Relaxed structures from a DFT study of Fe on Ge's site in Ge (Fd-3m)

They can include metastable forms and reference structures, such as a clean host or a free molecule. Learned potentials proposed many of the starting structures, and made any amorphous part.

A periodic cell (FeGe53, charge -2), relaxed in r2SCAN with forces of up to 0.11 eV/Å left:
54
Lattice="8.5147 -8.5147 0 8.5147 0 8.5147 0 -8.5147 8.5147" pbc="T T T"
Ge 8.006 -6.602 1.892
Ge 1.914 -0.503 1.89
Ge 4.969 -3.544 2.096
Ge 9.269 -10.58 3.472
Ge 6.448 -7.76 3.471
Ge 3.56 -4.954 3.55
Ge 7.801 -9.228 4.916
Ge 4.989 -6.394 4.936
Ge 10.646 -6.383 4.924
Ge 2.119 -3.532 4.941
Ge 4.952 -0.696 4.948
Ge 7.821 -3.555 4.952
Ge 9.287 -13.485 6.438
Ge 6.402 -10.629 6.378
Ge 12.064 -10.647 6.38
Ge 9.223 -7.807 6.364
Ge 3.556 -7.74 6.433
Ge 6.384 -4.965 6.379
Ge 7.81 -12.061 7.793
Ge 4.971 -9.221 7.792
Ge 10.64 -9.223 7.797
Ge 7.807 -6.389 7.797
Ge 13.477 -6.384 7.793
Ge 4.965 -3.551 7.795
Ge 10.642 -3.549 7.794
Ge 2.152 -6.382 8
Ge 7.794 -0.7 8.057
Fe 9.232 -16.309 8.969
Ge 6.431 -13.526 9.219
Ge 12.116 -13.429 9.244
Ge 14.842 -10.702 9.247
Ge 3.503 -10.597 9.218
Ge 9.229 -10.644 9.238
Ge 6.385 -7.8 9.238
Ge 12.063 -7.809 9.235
Ge 9.22 -4.966 9.236
Ge 10.651 -12.061 10.667
Ge 7.812 -9.217 10.656
Ge 13.475 -9.235 10.667
Ge 4.969 -6.378 10.666
Ge 10.638 -6.392 10.655
Ge 7.796 -3.553 10.667
Ge 11.997 -16.361 11.99
Ge 9.184 -13.547 11.99
Ge 14.92 -13.503 12.109
Ge 6.378 -10.651 12.07
Ge 12.041 -10.624 12.11
Ge 9.226 -7.804 12.112
Ge 13.482 -12.062 13.491
Ge 10.637 -9.211 13.56
Ge 7.816 -6.396 13.559
Ge 12.049 -13.493 14.892
Ge 14.908 -16.374 14.964
Ge 9.17 -10.623 14.971

A periodic cell (FeGe53, charge -2, net moment 2 μB), relaxed in r2SCAN with forces of up to 0.14 eV/Å left:
54
Lattice="8.5147 -8.5147 0 8.5147 0 8.5147 0 -8.5147 8.5147" pbc="T T T"
Ge 7.945 -6.534 2.096
Ge 4.966 -3.549 2.096
Ge 1.993 -0.556 2.099
Ge 9.248 -10.617 3.539
Ge 6.405 -7.784 3.543
Ge 3.554 -4.959 3.547
Ge 7.796 -9.233 4.964
Ge 4.965 -6.393 4.958
Ge 10.658 -6.371 4.971
Ge 2.119 -3.55 4.959
Ge 7.813 -3.548 4.956
Ge 4.966 -0.704 4.955
Ge 9.266 -13.498 6.395
Ge 12.071 -10.653 6.383
Ge 6.384 -10.646 6.399
Ge 3.535 -7.765 6.39
Ge 9.225 -7.802 6.387
Ge 6.377 -4.957 6.383
Ge 7.811 -12.088 7.792
Ge 4.943 -9.219 7.791
Ge 10.647 -9.229 7.801
Ge 7.8 -6.38 7.803
Ge 13.506 -6.392 7.791
Ge 4.967 -3.548 7.822
Ge 10.638 -3.521 7.794
Ge 2.038 -6.488 7.881
Ge 7.897 -0.606 7.875
Fe 9.224 -16.322 9.219
Ge 6.444 -13.542 9.247
Ge 12.036 -13.509 9.162
Ge 9.225 -10.657 9.227
Ge 3.489 -10.583 9.249
Ge 14.931 -10.611 9.157
Ge 6.372 -7.804 9.227
Ge 12.077 -7.806 9.227
Ge 9.223 -4.95 9.228
Ge 10.653 -12.09 10.631
Ge 7.805 -9.223 10.637
Ge 13.512 -9.232 10.63
Ge 4.942 -6.373 10.632
Ge 10.642 -6.387 10.637
Ge 7.798 -3.513 10.629
Ge 14.907 -13.477 12.044
Ge 12.065 -10.641 12.045
Ge 12.047 -16.331 12.061
Ge 9.21 -13.506 12.054
Ge 6.378 -10.652 12.06
Ge 9.224 -7.805 12.075
Ge 13.484 -12.06 13.468
Ge 10.653 -9.232 13.487
Ge 7.797 -6.377 13.488
Ge 14.911 -16.36 14.901
Ge 12.072 -13.471 14.916
Ge 9.185 -10.629 14.906

A periodic cell (FeGe53, charge -2, net moment 4 μB), relaxed in r2SCAN with forces of up to 0.17 eV/Å left:
54
Lattice="8.5147 -8.5147 0 8.5147 0 8.5147 0 -8.5147 8.5147" pbc="T T T"
Ge 7.829 -6.396 2.06
Ge 4.967 -3.549 2.133
Ge 2.114 -0.7 2.075
Ge 9.281 -10.649 3.548
Ge 6.402 -7.758 3.535
Ge 3.551 -4.974 3.567
Ge 7.82 -9.22 4.921
Ge 10.632 -6.383 4.924
Ge 4.955 -6.41 4.982
Ge 2.117 -3.576 4.99
Ge 7.816 -3.525 4.985
Ge 4.976 -0.692 4.98
Ge 9.255 -13.518 6.416
Ge 12.073 -10.655 6.391
Ge 6.403 -10.633 6.359
Ge 3.525 -7.789 6.409
Ge 9.226 -7.803 6.374
Ge 6.373 -4.957 6.389
Ge 7.804 -12.072 7.782
Ge 4.965 -9.234 7.783
Ge 10.644 -9.225 7.795
Ge 7.804 -6.384 7.795
Ge 13.481 -6.372 7.783
Ge 4.966 -3.549 7.833
Ge 10.645 -3.535 7.784
Ge 2.005 -6.529 7.882
Ge 7.92 -0.567 7.861
Ge 6.38 -13.473 9.232
Ge 12.017 -13.526 9.166
Ge 9.222 -10.652 9.224
Ge 3.556 -10.649 9.236
Ge 14.948 -10.595 9.161
Ge 6.377 -7.807 9.223
Ge 12.072 -7.801 9.223
Ge 9.228 -4.956 9.223
Fe 9.22 -16.335 9.363
Ge 10.642 -12.089 10.628
Ge 7.806 -9.222 10.638
Ge 13.515 -9.218 10.626
Ge 4.94 -6.385 10.628
Ge 10.643 -6.387 10.638
Ge 7.812 -3.513 10.625
Ge 14.905 -13.475 12.029
Ge 12.066 -10.639 12.029
Ge 12.054 -16.357 12.055
Ge 9.173 -13.475 12.056
Ge 6.385 -10.637 12.08
Ge 9.225 -7.804 12.077
Ge 13.485 -12.058 13.451
Ge 10.657 -9.238 13.477
Ge 7.795 -6.367 13.476
Ge 14.916 -16.327 14.915
Ge 12.051 -13.48 14.873
Ge 9.197 -10.61 14.924

A periodic cell (FeGe53), relaxed in r2SCAN with forces of up to 0.12 eV/Å left:
54
Lattice="8.5147 -8.5147 0 8.5147 0 8.5147 0 -8.5147 8.5147" pbc="T T T"
Ge 7.86 -6.434 2.059
Ge 2.089 -0.665 2.06
Ge 4.973 -3.55 2.155
Ge 9.228 -10.637 3.53
Ge 6.401 -7.803 3.534
Ge 3.548 -4.973 3.561
Ge 7.818 -9.222 4.956
Ge 4.964 -6.388 4.983
Ge 10.649 -6.389 4.957
Ge 2.133 -3.558 4.984
Ge 7.809 -3.539 4.982
Ge 4.981 -0.71 4.982
Ge 9.223 -13.505 6.413
Ge 6.396 -10.639 6.369
Ge 12.065 -10.64 6.391
Ge 3.531 -7.81 6.412
Ge 9.234 -7.805 6.385
Ge 6.395 -4.971 6.393
Ge 7.811 -12.054 7.797
Ge 4.982 -9.227 7.796
Ge 10.648 -9.221 7.804
Ge 7.815 -6.391 7.804
Ge 13.481 -6.385 7.795
Ge 10.652 -3.56 7.798
Ge 4.972 -3.548 7.797
Ge 2.007 -6.517 7.923
Ge 7.936 -0.588 7.914
Ge 6.391 -13.479 9.203
Ge 12.042 -13.508 9.191
Ge 3.558 -10.648 9.203
Ge 9.231 -10.642 9.229
Ge 14.937 -10.62 9.192
Ge 6.392 -7.806 9.23
Ge 12.07 -7.803 9.229
Ge 9.231 -4.969 9.23
Fe 9.226 -16.328 9.32
Ge 10.66 -12.065 10.627
Ge 7.816 -9.221 10.642
Ge 13.498 -9.23 10.627
Ge 4.968 -6.378 10.629
Ge 10.646 -6.391 10.644
Ge 7.805 -3.546 10.63
Ge 12.064 -16.318 12.045
Ge 9.239 -13.487 12.044
Ge 12.077 -10.643 12.049
Ge 14.902 -13.476 12.052
Ge 6.398 -10.637 12.072
Ge 9.231 -7.805 12.074
Ge 13.488 -12.06 13.469
Ge 10.659 -9.229 13.478
Ge 7.807 -6.377 13.477
Ge 14.932 -16.311 14.92
Ge 12.07 -13.482 14.884
Ge 9.245 -10.625 14.922

A periodic cell (FeGe53, net moment 2 μB), relaxed in r2SCAN with forces of up to 0.20 eV/Å left:
54
Lattice="8.5147 -8.5147 0 8.5147 0 8.5147 0 -8.5147 8.5147" pbc="T T T"
Ge 7.803 -6.408 2.06
Ge 4.966 -3.547 2.146
Ge 2.112 -0.709 2.06
Ge 9.236 -10.642 3.522
Ge 6.382 -7.793 3.524
Ge 3.543 -4.97 3.549
Ge 7.812 -9.217 4.932
Ge 10.636 -6.393 4.935
Ge 4.961 -6.383 4.973
Ge 2.132 -3.554 4.975
Ge 7.8 -3.538 4.976
Ge 4.973 -0.713 4.975
Ge 9.251 -13.496 6.411
Ge 6.398 -10.634 6.356
Ge 12.063 -10.642 6.386
Ge 3.538 -7.78 6.409
Ge 9.224 -7.805 6.37
Ge 6.386 -4.966 6.383
Ge 7.818 -12.047 7.786
Ge 4.987 -9.214 7.783
Ge 10.641 -9.219 7.794
Ge 7.81 -6.388 7.792
Ge 13.461 -6.388 7.787
Ge 10.637 -3.566 7.788
Ge 4.969 -3.547 7.799
Ge 2.076 -6.451 7.925
Ge 7.852 -0.65 7.934
Ge 6.375 -13.467 9.171
Ge 12.067 -13.476 9.197
Ge 3.564 -10.654 9.168
Ge 9.227 -10.635 9.227
Ge 14.894 -10.65 9.207
Ge 6.393 -7.8 9.226
Ge 12.057 -7.805 9.228
Ge 9.221 -4.972 9.227
Fe 9.226 -16.321 9.291
Ge 10.652 -12.058 10.631
Ge 7.813 -9.214 10.643
Ge 13.476 -9.232 10.637
Ge 4.972 -6.374 10.632
Ge 10.636 -6.392 10.644
Ge 7.799 -3.551 10.637
Ge 12.061 -16.325 12.028
Ge 9.219 -13.487 12.028
Ge 14.906 -13.485 12.065
Ge 6.392 -10.636 12.061
Ge 12.058 -10.64 12.066
Ge 9.226 -7.805 12.084
Ge 13.484 -12.062 13.47
Ge 10.651 -9.219 13.502
Ge 7.812 -6.379 13.501
Ge 14.916 -16.322 14.922
Ge 12.054 -13.487 14.867
Ge 9.22 -10.623 14.926

A periodic cell (FeGe53, net moment 4 μB), relaxed in r2SCAN with forces of up to 0.12 eV/Å left:
54
Lattice="8.5147 -8.5147 0 8.5147 0 8.5147 0 -8.5147 8.5147" pbc="T T T"
Ge 4.967 -3.549 2.147
Ge 7.816 -6.393 2.153
Ge 2.121 -0.696 2.158
Ge 9.226 -10.651 3.548
Ge 6.378 -7.803 3.546
Ge 3.539 -4.975 3.544
Ge 7.803 -9.226 4.963
Ge 4.954 -6.387 4.972
Ge 10.648 -6.383 4.965
Ge 2.129 -3.563 4.976
Ge 7.801 -3.53 4.978
Ge 4.986 -0.713 4.979
Ge 9.235 -13.495 6.389
Ge 6.381 -10.645 6.376
Ge 12.066 -10.647 6.38
Ge 3.534 -7.792 6.385
Ge 9.225 -7.804 6.378
Ge 6.38 -4.964 6.38
Ge 7.811 -12.062 7.793
Ge 4.965 -9.217 7.793
Ge 10.643 -9.226 7.794
Ge 7.803 -6.386 7.793
Ge 13.478 -6.391 7.797
Ge 4.97 -3.544 7.806
Ge 10.639 -3.549 7.799
Ge 7.879 -0.632 7.849
Ge 2.057 -6.461 7.856
Ge 6.396 -13.49 9.198
Ge 12.049 -13.496 9.174
Ge 3.539 -10.631 9.202
Ge 9.228 -10.645 9.22
Ge 14.922 -10.622 9.178
Ge 6.383 -7.801 9.219
Ge 12.061 -7.809 9.221
Ge 9.22 -4.967 9.221
Fe 9.225 -16.321 9.302
Ge 10.652 -12.071 10.622
Ge 7.809 -9.219 10.628
Ge 13.492 -9.229 10.625
Ge 4.957 -6.378 10.624
Ge 10.637 -6.392 10.632
Ge 7.802 -3.536 10.625
Ge 14.897 -13.474 12.042
Ge 12.068 -10.646 12.041
Ge 12.079 -16.32 12.066
Ge 9.23 -13.468 12.064
Ge 6.395 -10.636 12.055
Ge 9.222 -7.805 12.061
Ge 13.48 -12.063 13.466
Ge 10.652 -9.226 13.47
Ge 7.801 -6.375 13.472
Ge 14.913 -16.318 14.899
Ge 12.066 -13.477 14.892
Ge 9.229 -10.631 14.899

A periodic cell (FeGe53, charge -4), relaxed in r2SCAN with forces of up to 0.10 eV/Å left:
54
Lattice="8.5147 -8.5147 0 8.5147 0 8.5147 0 -8.5147 8.5147" pbc="T T T"
Ge 8.065 -6.672 1.915
Ge 1.856 -0.435 1.919
Ge 4.958 -3.559 2.036
Ge 9.281 -10.56 3.476
Ge 6.462 -7.751 3.477
Ge 3.564 -4.95 3.549
Ge 7.792 -9.236 4.916
Ge 4.981 -6.404 4.925
Ge 10.646 -6.383 4.922
Ge 7.81 -3.578 4.918
Ge 2.106 -3.536 4.924
Ge 4.938 -0.71 4.917
Ge 9.309 -13.484 6.424
Ge 12.069 -10.669 6.378
Ge 6.395 -10.636 6.389
Ge 9.217 -7.811 6.368
Ge 3.552 -7.723 6.418
Ge 6.361 -4.958 6.38
Ge 7.81 -12.086 7.788
Ge 4.947 -9.221 7.787
Ge 10.641 -9.238 7.796
Ge 7.792 -6.386 7.797
Ge 13.488 -6.403 7.778
Ge 4.96 -3.553 7.822
Ge 10.624 -3.533 7.783
Ge 2.081 -6.45 7.948
Ge 7.842 -0.652 7.954
Fe 9.221 -16.326 8.969
Ge 6.462 -13.58 9.236
Ge 12.061 -13.485 9.201
Ge 9.222 -10.66 9.242
Ge 3.454 -10.564 9.24
Ge 14.894 -10.649 9.196
Ge 6.369 -7.806 9.242
Ge 12.066 -7.817 9.236
Ge 9.214 -4.962 9.239
Ge 10.646 -12.094 10.665
Ge 7.801 -9.228 10.664
Ge 13.501 -9.239 10.658
Ge 4.938 -6.381 10.665
Ge 10.634 -6.397 10.661
Ge 7.794 -3.524 10.659
Ge 11.973 -16.382 11.998
Ge 9.159 -13.578 11.993
Ge 14.92 -13.504 12.09
Ge 6.351 -10.682 12.058
Ge 12.037 -10.627 12.09
Ge 9.218 -7.812 12.125
Ge 13.478 -12.066 13.479
Ge 10.631 -9.228 13.565
Ge 7.802 -6.398 13.566
Ge 14.877 -16.421 14.93
Ge 12.044 -13.494 14.903
Ge 9.121 -10.657 14.935

A periodic cell (FeGe53, charge -3, net moment 1 μB), relaxed in r2SCAN with forces of up to 0.18 eV/Å left:
54
Lattice="8.5147 -8.5147 0 8.5147 0 8.5147 0 -8.5147 8.5147" pbc="T T T"
Ge 8.049 -6.644 1.953
Ge 1.89 -0.466 1.951
Ge 4.972 -3.554 2.06
Ge 9.285 -10.577 3.493
Ge 6.456 -7.755 3.496
Ge 3.571 -4.95 3.547
Ge 7.803 -9.236 4.932
Ge 4.988 -6.397 4.935
Ge 10.659 -6.378 4.937
Ge 7.822 -3.566 4.936
Ge 2.124 -3.536 4.937
Ge 4.958 -0.706 4.937
Ge 9.304 -13.481 6.418
Ge 12.078 -10.659 6.383
Ge 6.403 -10.637 6.395
Ge 9.23 -7.808 6.373
Ge 3.564 -7.737 6.412
Ge 6.377 -4.958 6.382
Ge 7.817 -12.084 7.796
Ge 4.958 -9.224 7.795
Ge 10.651 -9.231 7.802
Ge 7.806 -6.386 7.8
Ge 13.5 -6.395 7.791
Ge 4.972 -3.552 7.825
Ge 10.639 -3.533 7.797
Ge 2.123 -6.417 7.933
Ge 7.844 -0.663 7.968
Fe 9.244 -16.309 9.005
Ge 6.468 -13.568 9.245
Ge 12.084 -13.47 9.218
Ge 9.233 -10.655 9.24
Ge 14.895 -10.656 9.21
Ge 3.475 -10.57 9.248
Ge 6.382 -7.804 9.239
Ge 12.077 -7.812 9.239
Ge 9.224 -4.962 9.24
Ge 10.653 -12.083 10.666
Ge 7.812 -9.224 10.658
Ge 13.505 -9.236 10.664
Ge 4.955 -6.385 10.667
Ge 10.643 -6.395 10.659
Ge 7.804 -3.53 10.663
Ge 12 -16.375 12.014
Ge 9.178 -13.557 12.009
Ge 14.924 -13.499 12.091
Ge 6.371 -10.67 12.06
Ge 12.053 -10.631 12.093
Ge 9.228 -7.809 12.115
Ge 13.488 -12.067 13.491
Ge 10.644 -9.228 13.552
Ge 7.81 -6.392 13.553
Ge 14.9 -16.399 14.936
Ge 12.057 -13.49 14.913
Ge 9.152 -10.646 14.941

A periodic cell (FeGe53, charge -3, net moment 3 μB), relaxed in r2SCAN with forces of up to 0.15 eV/Å left:
54
Lattice="8.5147 -8.5147 0 8.5147 0 8.5147 0 -8.5147 8.5147" pbc="T T T"
Ge 7.894 -6.474 2.009
Ge 2.041 -0.62 2.008
Ge 4.968 -3.545 2.119
Ge 9.288 -10.612 3.518
Ge 6.419 -7.741 3.518
Ge 3.554 -4.961 3.573
Ge 7.811 -9.219 4.914
Ge 10.641 -6.387 4.919
Ge 4.962 -6.413 4.97
Ge 2.103 -3.553 4.971
Ge 7.829 -3.542 4.97
Ge 4.971 -0.683 4.97
Ge 9.266 -13.5 6.418
Ge 12.074 -10.654 6.388
Ge 6.401 -10.628 6.37
Ge 3.528 -7.763 6.418
Ge 9.225 -7.804 6.372
Ge 6.373 -4.956 6.388
Ge 7.795 -12.077 7.789
Ge 4.95 -9.235 7.788
Ge 10.646 -9.224 7.8
Ge 7.802 -6.386 7.8
Ge 13.5 -6.374 7.788
Ge 4.966 -3.548 7.835
Ge 10.654 -3.533 7.788
Ge 2.02 -6.495 7.898
Ge 7.918 -0.598 7.899
Fe 9.226 -16.318 9.242
Ge 12.028 -13.513 9.169
Ge 9.222 -10.655 9.229
Ge 14.938 -10.608 9.165
Ge 6.37 -7.809 9.229
Ge 12.079 -7.8 9.229
Ge 9.228 -4.954 9.228
Ge 6.399 -13.493 9.268
Ge 3.534 -10.631 9.267
Ge 10.643 -12.093 10.638
Ge 7.804 -9.224 10.648
Ge 13.519 -9.222 10.635
Ge 4.933 -6.386 10.638
Ge 10.645 -6.385 10.648
Ge 7.808 -3.514 10.635
Ge 12.03 -16.379 12.036
Ge 9.165 -13.511 12.037
Ge 14.907 -13.484 12.041
Ge 12.062 -10.635 12.041
Ge 6.381 -10.646 12.088
Ge 9.225 -7.804 12.092
Ge 13.484 -12.061 13.46
Ge 10.656 -9.237 13.5
Ge 7.793 -6.373 13.5
Ge 14.921 -16.36 14.934
Ge 12.055 -13.49 14.885
Ge 9.184 -10.625 14.933

A periodic cell (FeGe53, charge -1, net moment 1 μB), relaxed in r2SCAN with forces of up to 0.16 eV/Å left:
54
Lattice="8.5147 -8.5147 0 8.5147 0 8.5147 0 -8.5147 8.5147" pbc="T T T"
Ge 7.891 -6.487 2.005
Ge 2.03 -0.617 2.005
Ge 4.968 -3.546 2.127
Ge 9.242 -10.618 3.505
Ge 6.407 -7.783 3.507
Ge 3.55 -4.963 3.552
Ge 7.805 -9.222 4.932
Ge 10.644 -6.386 4.938
Ge 4.974 -6.39 4.957
Ge 2.122 -3.543 4.959
Ge 7.811 -3.55 4.964
Ge 4.962 -0.704 4.963
Ge 9.265 -13.495 6.421
Ge 6.396 -10.633 6.37
Ge 12.062 -10.644 6.381
Ge 3.541 -7.761 6.417
Ge 9.224 -7.805 6.372
Ge 6.386 -4.966 6.382
Ge 7.814 -12.057 7.787
Ge 4.973 -9.216 7.785
Ge 10.642 -9.222 7.796
Ge 7.807 -6.388 7.796
Ge 13.475 -6.387 7.789
Ge 10.641 -3.554 7.791
Ge 4.965 -3.55 7.794
Ge 2.093 -6.434 7.954
Ge 7.84 -0.663 7.976
Fe 9.224 -16.318 9.176
Ge 6.399 -13.491 9.199
Ge 12.081 -13.464 9.204
Ge 14.876 -10.667 9.208
Ge 3.538 -10.629 9.199
Ge 9.227 -10.641 9.231
Ge 6.387 -7.803 9.231
Ge 12.063 -7.806 9.23
Ge 9.223 -4.967 9.231
Ge 10.656 -12.062 10.638
Ge 7.813 -9.217 10.648
Ge 13.482 -9.235 10.641
Ge 4.967 -6.374 10.639
Ge 10.638 -6.392 10.648
Ge 7.794 -3.548 10.641
Ge 12.039 -16.334 12.02
Ge 9.213 -13.509 12.018
Ge 14.911 -13.491 12.075
Ge 6.387 -10.643 12.069
Ge 12.054 -10.633 12.075
Ge 9.226 -7.804 12.095
Ge 13.484 -12.06 13.473
Ge 10.648 -9.218 13.52
Ge 7.81 -6.385 13.52
Ge 14.915 -16.346 14.936
Ge 12.058 -13.486 14.883
Ge 9.2 -10.624 14.94

A periodic cell (FeGe53, charge -1, net moment 3 μB), relaxed in r2SCAN with forces of up to 0.15 eV/Å left:
54
Lattice="8.5147 -8.5147 0 8.5147 0 8.5147 0 -8.5147 8.5147" pbc="T T T"
Ge 7.876 -6.443 2.126
Ge 4.966 -3.548 2.126
Ge 2.067 -0.638 2.131
Ge 9.243 -10.641 3.548
Ge 6.397 -7.801 3.537
Ge 3.549 -4.971 3.546
Ge 7.803 -9.232 4.963
Ge 4.963 -6.397 4.962
Ge 10.65 -6.372 4.97
Ge 2.126 -3.562 4.969
Ge 7.805 -3.537 4.969
Ge 4.968 -0.703 4.961
Ge 9.262 -13.505 6.398
Ge 6.39 -10.65 6.388
Ge 12.07 -10.649 6.38
Ge 3.538 -7.783 6.388
Ge 9.226 -7.803 6.383
Ge 6.377 -4.963 6.379
Ge 7.821 -12.077 7.791
Ge 4.964 -9.217 7.788
Ge 10.646 -9.228 7.797
Ge 7.804 -6.381 7.797
Ge 13.486 -6.391 7.79
Ge 4.964 -3.551 7.812
Ge 10.63 -3.528 7.794
Ge 2.053 -6.49 7.878
Ge 7.867 -0.614 7.863
Ge 6.414 -13.509 9.213
Ge 12.039 -13.505 9.164
Ge 3.522 -10.61 9.216
Ge 9.227 -10.649 9.227
Ge 14.921 -10.624 9.16
Ge 6.381 -7.799 9.224
Ge 12.07 -7.809 9.224
Ge 9.224 -4.958 9.226
Fe 9.214 -16.333 9.269
Ge 10.654 -12.082 10.627
Ge 7.809 -9.217 10.636
Ge 13.502 -9.237 10.623
Ge 4.953 -6.368 10.625
Ge 10.64 -6.392 10.636
Ge 7.801 -3.521 10.624
Ge 14.906 -13.471 12.044
Ge 12.066 -10.645 12.045
Ge 12.059 -16.313 12.057
Ge 9.217 -13.479 12.064
Ge 6.385 -10.64 12.059
Ge 9.225 -7.804 12.075
Ge 13.484 -12.06 13.469
Ge 10.651 -9.234 13.483
Ge 7.801 -6.372 13.483
Ge 14.907 -16.336 14.896
Ge 12.065 -13.467 14.906
Ge 9.19 -10.622 14.906

A periodic cell (FeGe53, charge -1, net moment 5 μB), relaxed in r2SCAN:
54
Lattice="8.5147 -8.5147 0 8.5147 0 8.5147 0 -8.5147 8.5147" pbc="T T T"
Ge 7.809 -6.38 2.108
Ge 4.967 -3.547 2.137
Ge 2.13 -0.709 2.11
Ge 9.248 -10.647 3.547
Ge 6.384 -7.777 3.545
Ge 3.543 -4.97 3.558
Ge 7.81 -9.218 4.939
Ge 10.644 -6.386 4.941
Ge 4.95 -6.394 4.979
Ge 2.121 -3.565 4.98
Ge 7.811 -3.534 4.977
Ge 4.981 -0.702 4.976
Ge 9.233 -13.498 6.404
Ge 6.391 -10.636 6.367
Ge 12.068 -10.648 6.387
Ge 3.53 -7.794 6.403
Ge 9.227 -7.802 6.376
Ge 6.38 -4.962 6.387
Ge 7.801 -12.061 7.79
Ge 4.965 -9.228 7.79
Ge 10.644 -9.223 7.794
Ge 7.806 -6.385 7.794
Ge 13.486 -6.38 7.791
Ge 4.963 -3.551 7.813
Ge 10.65 -3.546 7.791
Ge 7.882 -0.635 7.837
Ge 2.041 -6.47 7.855
Ge 6.382 -13.472 9.228
Ge 12.037 -13.505 9.183
Ge 3.554 -10.648 9.229
Ge 9.225 -10.646 9.223
Ge 14.924 -10.621 9.175
Ge 6.381 -7.804 9.223
Ge 12.07 -7.803 9.221
Ge 9.227 -4.961 9.222
Fe 9.215 -16.33 9.319
Ge 10.646 -12.074 10.628
Ge 7.807 -9.221 10.634
Ge 13.504 -9.221 10.623
Ge 4.952 -6.384 10.627
Ge 10.643 -6.388 10.634
Ge 7.807 -3.528 10.623
Ge 14.904 -13.477 12.039
Ge 12.069 -10.638 12.039
Ge 12.068 -16.34 12.06
Ge 9.207 -13.475 12.062
Ge 6.392 -10.638 12.071
Ge 9.225 -7.804 12.069
Ge 13.484 -12.06 13.455
Ge 10.653 -9.23 13.474
Ge 7.799 -6.376 13.474
Ge 14.916 -16.327 14.911
Ge 12.064 -13.481 14.883
Ge 9.22 -10.63 14.911

A periodic cell (FeGe127, charge -2, net moment 2 μB), relaxed in r2SCAN:
128
Lattice="11.353 -11.353 0 11.353 0 11.353 0 -11.353 11.353" pbc="T T T"
Ge 10.777 -9.367 2.104
Ge 7.832 -6.413 2.108
Ge 4.941 -3.52 2.108
Ge 2 -0.564 2.105
Ge 12.084 -13.455 3.54
Ge 9.241 -10.624 3.546
Ge 6.394 -7.804 3.545
Ge 3.548 -4.958 3.544
Ge 10.634 -12.071 4.963
Ge 7.806 -9.232 4.961
Ge 13.495 -9.212 4.967
Ge 4.967 -6.384 4.956
Ge 10.654 -6.388 4.958
Ge 7.804 -3.55 4.955
Ge 2.12 -3.544 4.959
Ge 4.969 -0.7 4.962
Ge 12.072 -16.316 6.384
Ge 9.227 -13.48 6.396
Ge 14.903 -13.483 6.38
Ge 6.389 -10.634 6.384
Ge 12.063 -10.643 6.376
Ge 3.551 -7.802 6.384
Ge 9.223 -7.803 6.38
Ge 6.386 -4.967 6.386
Ge 10.643 -14.91 7.805
Ge 7.797 -12.063 7.804
Ge 13.482 -12.06 7.798
Ge 4.964 -9.233 7.797
Ge 10.646 -9.224 7.798
Ge 16.331 -9.222 7.804
Ge 2.119 -6.392 7.799
Ge 7.809 -6.387 7.806
Ge 13.484 -6.375 7.806
Ge 4.963 -3.547 7.806
Ge 10.654 -3.542 7.796
Ge 7.808 -0.701 7.795
Ge 12.107 -19.181 9.237
Ge 9.233 -16.334 9.235
Ge 14.902 -16.331 9.222
Ge 6.375 -13.474 9.235
Ge 12.066 -13.485 9.225
Ge 17.747 -13.484 9.22
Ge 3.532 -10.6 9.232
Ge 9.221 -10.64 9.225
Ge 14.906 -10.645 9.225
Ge 6.377 -7.802 9.22
Ge 12.061 -7.8 9.225
Ge 9.224 -4.956 9.221
Ge 10.654 -17.773 10.636
Ge 7.804 -14.903 10.638
Ge 13.481 -14.911 10.642
Ge 4.936 -12.052 10.635
Ge 10.643 -12.063 10.639
Ge 16.331 -12.061 10.642
Ge 7.795 -9.225 10.642
Ge 13.485 -9.221 10.64
Ge 19.19 -9.233 10.634
Ge 10.645 -6.374 10.643
Ge 16.323 -6.381 10.637
Ge 13.472 -3.512 10.636
Ge 2.053 -9.312 10.714
Ge 4.964 -6.39 10.654
Ge 7.809 -3.543 10.652
Ge 10.72 -0.62 10.712
Fe 12.063 -21.997 12.047
Ge 14.879 -19.183 12.009
Ge 17.74 -16.319 12.044
Ge 20.601 -13.455 12.008
Ge 9.296 -19.232 12.09
Ge 6.386 -16.32 12.065
Ge 12.066 -16.343 12.064
Ge 9.223 -13.484 12.067
Ge 14.906 -13.486 12.059
Ge 3.477 -13.408 12.09
Ge 6.365 -10.64 12.064
Ge 12.064 -10.642 12.065
Ge 17.762 -10.646 12.063
Ge 9.221 -7.8 12.06
Ge 14.905 -7.801 12.066
Ge 12.06 -4.943 12.063
Ge 13.489 -17.772 13.473
Ge 10.649 -14.91 13.473
Ge 16.328 -14.906 13.477
Ge 7.797 -12.057 13.472
Ge 13.486 -12.065 13.478
Ge 19.19 -12.068 13.473
Ge 4.938 -9.216 13.474
Ge 10.642 -9.22 13.479
Ge 16.33 -9.228 13.472
Ge 7.801 -6.377 13.477
Ge 13.478 -6.376 13.472
Ge 10.64 -3.511 13.471
Ge 14.886 -22.013 14.901
Ge 12.046 -19.183 14.894
Ge 17.732 -19.163 14.888
Ge 9.225 -16.329 14.897
Ge 14.894 -16.329 14.887
Ge 20.587 -16.306 14.887
Ge 6.379 -13.482 14.897
Ge 12.06 -13.484 14.901
Ge 17.75 -13.473 14.888
Ge 9.222 -10.645 14.901
Ge 14.905 -10.64 14.901
Ge 12.066 -7.801 14.901
Ge 16.32 -17.74 16.312
Ge 13.486 -14.905 16.314
Ge 19.164 -14.895 16.313
Ge 10.648 -12.058 16.32
Ge 16.328 -12.063 16.315
Ge 7.802 -9.22 16.315
Ge 13.478 -9.228 16.321
Ge 10.643 -6.378 16.314
Ge 17.739 -22.003 17.735
Ge 20.586 -19.161 17.74
Ge 12.058 -16.322 17.735
Ge 17.741 -16.317 17.734
Ge 9.221 -13.486 17.734
Ge 14.896 -13.474 17.74
Ge 14.903 -19.155 17.751
Ge 12.063 -10.643 17.756
Ge 19.161 -17.739 19.153
Ge 16.32 -14.897 19.153
Ge 13.484 -12.064 19.176
Ge 10.641 -9.222 19.176
Ge 20.592 -22.04 20.583
Ge 17.753 -19.163 20.587
Ge 14.895 -16.303 20.588
Ge 12.018 -13.46 20.589
